Crystal record: GaIn2BSb4 (Pm)

GaIn2BSb4 was derived from GaAl2BN4 (Pm; itself made from AlN by substitution) by replacing Al by In, then replacing N by Sb.

How was it computed?
We optimised the atoms and lattice with plane-wave PBE, keeping the symmetry. For comparison we relaxed it with the machine-learned potential PET-OMat-S and r2SCAN.

Computing times, on virtual CPUs of a shared Intel Xeon (Granite Rapids) server
Method | k-points | One run
PBE | 5×9×5 | 4.1 min on 1 CPU
r2SCAN | 5×9×5 | 2 min on 2 CPUs
PET-OMat-S | n/a | under 1 s on 1 CPU
One run is the wall time to compute the 8-atom cell from scratch, at fixed geometry with those k-points, plus any analysis of its bands, orbitals and charges, which differs between methods.

The density of states is a broadened average over interpolated bands, and can be 20% or more from the value at the Fermi level itself.

Where are the atoms?
The crystal is monoclinic, Pm (No. 6), with a = 7.279 Å, b = 4.333 Å, c = 7.568 Å, β = 90.1°. Its sites are B 1a (0.998, 0, 0.162); Sb 1a (0.101, 0, 0.868), 1b (0.626, 1/2, 0.661), 1b (0.096, 1/2, 0.304), 1a (0.680, 0, 0.169); In 1a (0.492, 0, 0.848), 1b (0.492, 1/2, 0.318); Ga 1b (0.994, 1/2, 0.669).

What does the calculation predict?
Property | Method and value
Formation energy (eV/atom) | PBE gives 0.166, PET-OMat-S gives 0.162, r2SCAN gives 0.084
Volume per atom (Å³) | PBE gives 29.84, PET-OMat-S gives 29.94, r2SCAN gives 28.98
Bulk modulus (GPa) | PET-OMat-S gives 45
Density of states at E_F (states/eV per atom) | PBE gives 0.13, r2SCAN gives 0.08

It has no band gap in PBE.

What is known of its stability?
At 0 K, PET-OMat-S finds no imaginary vibration in a supercell of 16 atoms. In PBE it is unstable against its elements.